Crystal record: TiPt2S5Se (Cm)

TiPt2S5Se was modelled from SnPt2S5Se (Cm; itself made from PtS2 by substitution) by replacing Sn by Ti.

We optimised the atoms and lattice with plane-wave r2SCAN+D3(BJ) in VASP, keeping the symmetry. We then ran the hybrid HSE06+D3(BJ) (VASP) on the result. For comparison we relaxed it with rev-vdW-DF2 (VASP).

Computing times, on virtual CPUs of a shared AMD EPYC server
Method | k-points | One run
r2SCAN+D3(BJ) (VASP) | 9×9×4 | not given
r2SCAN+D3(BJ) (GPAW) | 9×9×4 | 15 min on 8 CPUs
rev-vdW-DF2 (VASP) | 9×9×4 | not given
HSE06+D3(BJ) (VASP) | 4×4×2 | not given
PBEsol+DMFT (w2dynamics) | 10×10×4 | not given
One run is the wall time to compute the 9-atom cell from scratch, at fixed geometry with those k-points, plus any analysis of its bands, orbitals and charges, which differs between methods. Semilocal runs correct the energies, forces and stresses of HSE06+D3(BJ) (VASP) for a coarse k-mesh, and a single run's time leaves them out. DMFT's k-points and times are for primitive cells, which can have fewer atoms, and one run covers its bands and all the iterations of its loop.

Spin-orbit coupling is left out of the properties listed below, though the crystal holds Pt. The formation energy's elemental references include the S8 molecule. The HSE06+D3(BJ) k-mesh is coarse, which can put its gap about 0.1 eV off.

The crystal is monoclinic (Cm). Its primitive cell in JSON:
{"lattice_angstrom": [[6.3947, -1.7604, -0.0164], [6.3947, 1.7604, -0.0164], [-1.9528, 0.0, 7.7471]], "species": ["S", "S", "S", "S", "S", "Se", "Ti", "Pt", "Pt"], "fractional": [[0.1982, 0.1982, 0.1344], [0.8178, 0.8178, 0.8574], [0.143, 0.143, 0.5126], [0.8448, 0.8448, 0.4705], [0.4655, 0.4655, 0.2049], [0.5285, 0.5285, 0.8023], [0.0105, 0.0105, 0.0343], [0.3312, 0.3312, 0.6641], [0.6605, 0.6605, 0.3195]]}

Property | Method and value
Band gap (eV) | r2SCAN+D3(BJ) gives 0.79, HSE06+D3(BJ) gives 1.31, rev-vdW-DF2 gives 0.50
Formation energy (eV/atom) | r2SCAN+D3(BJ) gives −0.798, rev-vdW-DF2 gives −0.742
Volume per atom (Å³) | r2SCAN+D3(BJ) gives 19.37, rev-vdW-DF2 gives 19.17
Harmonic-mean hole mass (m_e) | r2SCAN+D3(BJ) gives 0.50, rev-vdW-DF2 gives 1.03

In r2SCAN+D3(BJ) the gap is indirect; the valence edge is mainly Se p and S p; the conduction edge is mainly Ti d. Dynamical mean-field theory (PBEsol+DMFT in w2dynamics; U = 3.7 eV and J = 0.57 eV on Ti d; a static U of 3 eV on S p and 3 eV on Se p) describes the paramagnet at 600 K. Such results depend on U and J, and a gap is typically 0.6 eV off. The paramagnet is an insulator, whose states are 8% Ti d just below the gap and 52% just above. It has a gap of about 0.7 eV and no large unscreened d moment.